Computed properties of Mg3Ga (Cmcm)

The starting structure is a calculated one from the Alexandria database (agm003296035).

The geometry is from PBEsol (VASP, 450 eV cutoff) under symmetry constraints. Single-point runs followed with the hybrid HSE06 (VASP). Values from the machine-learned potential PET-OMat-S and r2SCAN (VASP) follow a separate relaxation.

Computing times, on virtual CPUs of a shared AMD EPYC server
Method | k-points | One run
PBEsol (VASP) | 12×12×4 | 3.2 min on 1 CPU
r2SCAN (VASP) | 12×12×4 | 2.3 min on 4 CPUs
HSE06 (VASP) | 10×10×4 | 29 min on 16 CPUs
M06-SX (VASP) | 10×10×4 | 45 min on 16 CPUs
PET-OMat-S | n/a | under 1 s on 1 CPU
One run is the wall time to compute the 8-atom cell from scratch, at fixed geometry with those k-points, plus any analysis of its bands, orbitals and charges, which differs between methods. HSE06 (VASP) takes its exact exchange from every second k-point along each axis. M06-SX (VASP) takes its exact exchange from every second k-point along each axis.

HSE06 tends to make a metal's bands too wide and its moments too large, so a GGA is often nearer to measurement. The density of states is a broadened average over interpolated bands, and can be 20% or more from the value at the Fermi level itself.

Orthorhombic, Cmcm (No. 63), with a = 3.299 Å, b = 11.185 Å, c = 8.843 Å
Mg 4c (0, 0.0371, 3/4), 8f (0, 0.6339, 0.036)
Ga 4c (0, 0.2485, 1/4)

Property | Method and value
Formation energy (eV/atom) | PBEsol gives −0.109, PET-OMat-S gives −0.097, r2SCAN gives −0.110
Volume per atom (Å³) | PBEsol gives 20.39, PET-OMat-S gives 21.06, r2SCAN gives 20.38
Bulk modulus (GPa) | PET-OMat-S gives 41
Density of states within 0.4 eV of E_F (states/eV per atom) | PBEsol gives 0.33, HSE06 gives 0.26, r2SCAN gives 0.29

It has no band gap in PBEsol, and the states at the Fermi level are mainly Ga p, Mg p and Mg s. It has none in HSE06 or M06-SX either.

At 0 K, PET-OMat-S finds no imaginary vibration in a supercell of 64 atoms.